Relaxed structures: GaBSb2

Films of GaBSb2 with (11-20) faces were cut to different thicknesses. Each has the bulk's composition, and bare surfaces. The in-plane lattice was held at the bulk's, and all atoms relaxed.

The (11-20) surface of GaBSb2 (P3m1), 4.0 Å film, relaxed in PBEsol (VASP):
8
Lattice="6.7028 0 0 0 6.8759 0 0 0 14.985" pbc="T T F"
Sb 1.199 3.568 6.042
Sb 4.113 5.635 6.609
B 3.15 3.683 7.082
Ga 6.621 5.45 7.324
Ga 6.621 2.012 7.661
B 3.15 0.245 7.903
Sb 4.113 2.197 8.376
Sb 1.199 0.13 8.943

The (11-20) surface of GaBSb2 (P3m1), 6.0 Å film, relaxed in PBEsol (VASP):
12
Lattice="6.7028 0 0 0 6.8759 0 0 0 16.9701" pbc="T T F"
Sb 1.295 3.155 6.171
Ga 6.7 5.264 6.868
Sb 4.061 5.662 6.891
B 2.847 3.903 7.641
Sb 1.109 0.159 8.485
B 3.358 0.247 8.485
Sb 4.213 2.261 8.485
Ga 0.058 2.621 8.485
B 2.847 3.903 9.329
Ga 6.7 5.264 10.102
Sb 4.061 5.662 10.08
Sb 1.295 3.155 10.799

The (11-20) surface of GaBSb2 (P3m1), 7.9 Å film, relaxed in PBEsol (VASP):
16
Lattice="6.7028 0 0 0 6.8759 0 0 0 18.9551" pbc="T T F"
Sb 1.197 3.321 5.939
Sb 3.995 5.734 6.669
B 3.088 3.705 7.044
Ga 6.584 5.306 6.957
Ga 0.049 2.454 8.18
Sb 4.084 2.286 8.485
B 3.381 0.045 8.588
Sb 1.084 0.069 8.578
Sb 1.084 3.506 10.377
B 3.381 3.483 10.368
Sb 4.084 5.724 10.47
Ga 0.049 5.892 10.775
B 3.088 0.267 11.911
Ga 6.584 1.869 11.998
Sb 3.995 2.296 12.286
Sb 1.197 6.759 13.016
